Relaxed structures: W3MoS7Se

One point defect at a time was put into W3MoS7Se: Se vacancy; W vacancy (site 3 of 3). The perfect cell has 48 atoms. Its lattice was held, and the atoms relaxed.

W3MoS7Se (P3m1), relaxed in PBE+D3(BJ) (VASP):
{"group": "P3m1", "cell": {"a": 3.168, "c": 24.395}, "sites": [["Mo", "1a", 0, 0, 0.6264], ["S", "1a", 0, 0, 0.4435], ["S", "1a", 0, 0, 0.8097], ["S", "1a", 0, 0, 0.9385], ["S", "1c", "2/3", "1/3", 0.0579], ["S", "1c", "2/3", "1/3", 0.1866], ["S", "1c", "2/3", "1/3", 0.5625], ["S", "1c", "2/3", "1/3", 0.6903], ["Se", "1a", 0, 0, 0.3083], ["W", "1a", 0, 0, 0.1223], ["W", "1c", "2/3", "1/3", 0.3797], ["W", "1c", "2/3", "1/3", 0.8741]]}

A neutral Se vacancy in W3MoS7Se (P3m1), 48-atom cell, relaxed in PBE+D3(BJ) (VASP):
{"group": "P3m1", "cell": {"a": 6.335, "c": 24.395}, "sites": [["Mo", "1a", 0, 0, 0.3734], ["Mo", "3d", 0, 0.5, 0.3734], ["S", "1a", 0, 0, 0.0614], ["S", "1a", 0, 0, 0.1901], ["S", "1a", 0, 0, 0.5544], ["S", "1b", "1/3", "2/3", 0.3095], ["S", "1b", "1/3", "2/3", 0.4374], ["S", "1b", "1/3", "2/3", 0.8132], ["S", "1b", "1/3", "2/3", 0.9419], ["S", "3d", 0, 0.5, 0.0614], ["S", "3d", 0.3325, 0.1663, 0.8132], ["S", "3d", 0.3333, 0.1666, 0.3095], ["S", "3d", 0.3335, 0.1668, 0.4373], ["S", "3d", 0.3336, 0.1668, 0.9419], ["S", "3d", 0.5, 0, 0.1901], ["S", "3d", 0.5035, 0.0069, 0.5581], ["Se", "3d", 0.001, 0.5005, 0.6919], ["W", "1a", 0, 0, 0.8777], ["W", "1b", "1/3", "2/3", 0.1258], ["W", "1b", "1/3", "2/3", 0.6209], ["W", "3d", 0.3185, 0.1592, 0.6208], ["W", "3d", 0.3333, "1/6", 0.1257], ["W", "3d", 0.5, 0.0001, 0.8775]]}

A neutral W vacancy (site 3 of 3) in W3MoS7Se (P3m1), 48-atom cell, spin-polarized, relaxed in PBE+D3(BJ) (VASP):
{"group": "P3m1", "cell": {"a": 6.335, "c": 24.395}, "sites": [["Mo", "1a", 0, 0, 0.3741], ["Mo", "3d", 0, 0.5, 0.3741], ["S", "1a", 0, 0, 0.0612], ["S", "1a", 0, 0, 0.1899], ["S", "1a", 0, 0, 0.5568], ["S", "1b", "1/3", "2/3", 0.3102], ["S", "1b", "1/3", "2/3", 0.438], ["S", "1b", "1/3", "2/3", 0.8151], ["S", "1b", "1/3", "2/3", 0.9395], ["S", "3d", 0, 0.5, 0.0612], ["S", "3d", 0.3333, 0.1667, 0.4379], ["S", "3d", 0.3333, 0.1667, 0.3102], ["S", "3d", 0.3352, 0.1676, 0.9411], ["S", "3d", 0.3354, 0.1677, 0.8131], ["S", "3d", 0.5, 0.0001, 0.19], ["S", "3d", 0.5001, 0.0001, 0.5568], ["Se", "1a", 0, 0, 0.692], ["Se", "3d", 0.0001, 0.5, 0.6921], ["W", "1b", "1/3", "2/3", 0.1256], ["W", "1b", "1/3", "2/3", 0.6205], ["W", "3d", 0.3334, 0.1667, 0.6206], ["W", "3d", 0.3334, 0.1667, 0.1256], ["W", "3d", 0.5072, 0.0143, 0.8773]]}
